Relaxed structures: GeSi3

The amount of As in GeSi3 was varied, by putting it in place of one Ge atom (site 2 of 2) in cells of 32 and 16 atoms. In each cell the atoms and the lattice relaxed.

GeSi3 (Cm), relaxed in r2SCAN (VASP):
{"group": "Cm", "cell": {"a": 13.971, "b": 3.885, "c": 6.373, "beta": 96.68}, "sites": [["Ge", "2a", 0.2877, 0.5, 0.9373], ["Ge", "2a", 0.4479, 0.5, 0.1319], ["Si", "2a", 0.0585, 0.5, 0.6557], ["Si", "2a", 0.0586, 0, 0.874], ["Si", "2a", 0.2132, 0, 0.0566], ["Si", "2a", 0.224, 0.5, 0.5777], ["Si", "2a", 0.2709, 0, 0.4119], ["Si", "2a", 0.4393, 0, 0.3549]]}

GeSi3 (Cm), relaxed in PBEsol (VASP):
{"group": "Cm", "cell": {"a": 13.944, "b": 3.884, "c": 6.366, "beta": 96.63}, "sites": [["Ge", "2a", 0.2881, 0.5, 0.9376], ["Ge", "2a", 0.4484, 0.5, 0.1329], ["Si", "2a", 0.0584, 0, 0.8731], ["Si", "2a", 0.0584, 0.5, 0.6555], ["Si", "2a", 0.2131, 0, 0.0562], ["Si", "2a", 0.2238, 0.5, 0.578], ["Si", "2a", 0.2708, 0, 0.4119], ["Si", "2a", 0.4391, 0, 0.3549]]}

As substituting for Ge (site 2 of 2) in GeSi3 (Cm), 12.5% As, relaxed in r2SCAN (VASP):
32
Lattice="-6.9464 -5.9077 -0.0346 -6.229 1.9711 -6.2952 0.7225 -7.8803 -6.2625" pbc="T T T"
Ge -6.322 -5.896 -11.731
Si -6.607 -7.86 -10.345
Si -6.595 -3.934 -10.341
Si -8.987 -11.804 -9.989
Si -8.987 -7.888 -9.991
Si -9.753 -9.846 -8.963
Si -9.755 -5.922 -8.97
Si -5.16 -7.878 -8.444
Si -5.166 -3.947 -8.442
Si -5.314 -9.844 -7.1
Si -5.312 -5.91 -7.091
Si -5.322 -1.973 -7.113
Ge -9.145 -9.845 -6.687
Ge -2.181 -7.852 -6.667
Ge -9.148 -5.938 -6.694
As -9.164 -1.966 -6.688
Si -10.245 -3.968 -5.977
Si -3.293 -9.813 -5.946
Si -3.302 -5.898 -5.92
Si -3.323 -1.988 -5.913
Ge -7.048 -9.846 -5.467
Ge -7.054 -5.926 -5.475
Ge -7.024 -1.967 -5.447
Si -7.316 -7.883 -4.079
Si -7.331 -3.961 -4.092
Si -2.748 -5.92 -3.671
Si -2.752 -1.961 -3.669
Si -3.546 -3.94 -2.686
Si -3.528 0.012 -2.677
Si -5.882 -7.876 -2.182
Si -5.903 -3.93 -2.178
Si -6.032 -5.903 -0.842

As substituting for Ge (site 2 of 2) in GeSi3 (Cm), 12.5% As, relaxed in PBEsol (VASP):
32
Lattice="-6.965 -5.8686 -0.0015 -6.209 1.9501 -6.2965 0.7334 -7.8035 -6.2791" pbc="T T T"
Ge -6.277 -5.851 -11.731
Si -6.598 -7.792 -10.339
Si -6.58 -3.902 -10.341
Si -8.979 -11.704 -9.974
Si -8.971 -7.828 -9.986
Si -9.753 -5.875 -8.959
Si -9.76 -9.763 -8.939
Si -5.151 -7.812 -8.452
Si -5.148 -3.912 -8.452
Si -5.327 -9.756 -7.098
Si -5.312 -5.858 -7.092
Si -5.314 -1.948 -7.123
Ge -9.134 -9.773 -6.666
Ge -2.152 -7.793 -6.681
Ge -9.124 -5.89 -6.684
As -9.13 -1.962 -6.686
Si -10.25 -3.937 -5.95
Si -3.301 -9.734 -5.945
Si -3.297 -5.853 -5.923
Si -3.313 -1.961 -5.924
Ge -7.035 -5.885 -5.452
Ge -7.038 -9.773 -5.437
Ge -6.987 -1.961 -5.422
Si -7.332 -7.822 -4.05
Si -7.34 -3.933 -4.067
Si -2.743 -5.87 -3.671
Si -2.742 -1.943 -3.676
Si -3.561 -3.905 -2.686
Si -3.538 0.01 -2.673
Si -5.895 -7.813 -2.167
Si -5.908 -3.899 -2.169
Si -6.059 -5.854 -0.819

As substituting for Ge (site 2 of 2) in GeSi3 (Cm), 25% As, relaxed in r2SCAN (VASP):
16
Lattice="6.982 1.9699 0 -0.7468 3.9131 6.2603 -0.7576 -3.9279 6.2682" pbc="T T T"
Ge 6.183 1.962 0.867
Si 3.484 0.007 2.607
Si 2.689 1.963 3.599
Si 0.309 -1.959 4.115
Si 0.342 1.947 4.101
Si 0.173 0 5.458
As 3.272 -1.966 5.89
Ge 3.341 1.964 5.858
Si 2.192 0.039 6.613
Si 2.168 3.877 6.617
Ge 5.422 1.961 7.101
Si 5.105 0.015 8.5
Si 5.106 3.907 8.494
Si 2.739 -0.014 8.867
Si 1.897 1.951 9.844
Si -0.602 -0.013 11.699

As substituting for Ge (site 2 of 2) in GeSi3 (Cm), 25% As, relaxed in PBEsol (VASP):
16
Lattice="6.9722 1.9671 -0.0031 -0.7491 3.9095 6.2532 -0.7585 -3.9251 6.2617" pbc="T T T"
Ge 6.178 1.959 0.863
Si 3.479 0.006 2.607
Si 2.682 1.961 3.594
Si 0.31 -1.957 4.109
Si 0.34 1.944 4.093
Si 0.169 -0.001 5.446
As 3.262 -1.968 5.891
Ge 3.343 1.965 5.85
Si 2.184 0.044 6.604
Si 2.153 3.867 6.611
Ge 5.421 1.958 7.096
Si 5.092 0.013 8.485
Si 5.092 3.903 8.48
Si 2.732 -0.016 8.858
Si 1.891 1.947 9.833
Si -0.611 -0.015 11.677
